Relaxed structures: AlB5N6

In AlB5N6, every N atom was replaced by P, As or Sb. Each began in the structure of AlB5N6, and the atoms and the lattice relaxed within its symmetry.

AlB5N6 (Amm2), unstable to distortion according to a learned potential, relaxed in optB88-vdW (CP2K):
{"group": "Amm2", "cell": {"a": 6.7, "b": 2.595, "c": 13.75}, "sites": [["Al", "2a", 0, 0, 0.3271], ["B", "2a", 0, 0, 0.0032], ["B", "2a", 0, 0, 0.6541], ["B", "2b", 0.5, 0, 0.0042], ["B", "2b", 0.5, 0, 0.3383], ["B", "2b", 0.5, 0, 0.6703], ["N", "2a", 0, 0, 0.2023], ["N", "2a", 0, 0, 0.5523], ["N", "2a", 0, 0, 0.9026], ["N", "2b", 0.5, 0, 0.1151], ["N", "2b", 0.5, 0, 0.4485], ["N", "2b", 0.5, 0, 0.782]]}

AlB5Sb6 (Amm2), unstable to distortion according to a learned potential, relaxed in optB88-vdW (CP2K) (doubtful: it relaxed to a cell whose proportions differ from the given one's by over 8%):
{"group": "Amm2", "cell": {"a": 7.945, "b": 3.843, "c": 20.29}, "sites": [["Al", "2a", 0, 0, 0.3298], ["B", "2a", 0, 0, 0.0065], ["B", "2a", 0, 0, 0.6592], ["B", "2b", 0.5, 0, 0.0013], ["B", "2b", 0.5, 0, 0.3346], ["B", "2b", 0.5, 0, 0.6676], ["Sb", "2a", 0, 0, 0.2076], ["Sb", "2a", 0, 0, 0.5549], ["Sb", "2a", 0, 0, 0.9024], ["Sb", "2b", 0.5, 0, 0.112], ["Sb", "2b", 0.5, 0, 0.4454], ["Sb", "2b", 0.5, 0, 0.7785]]}
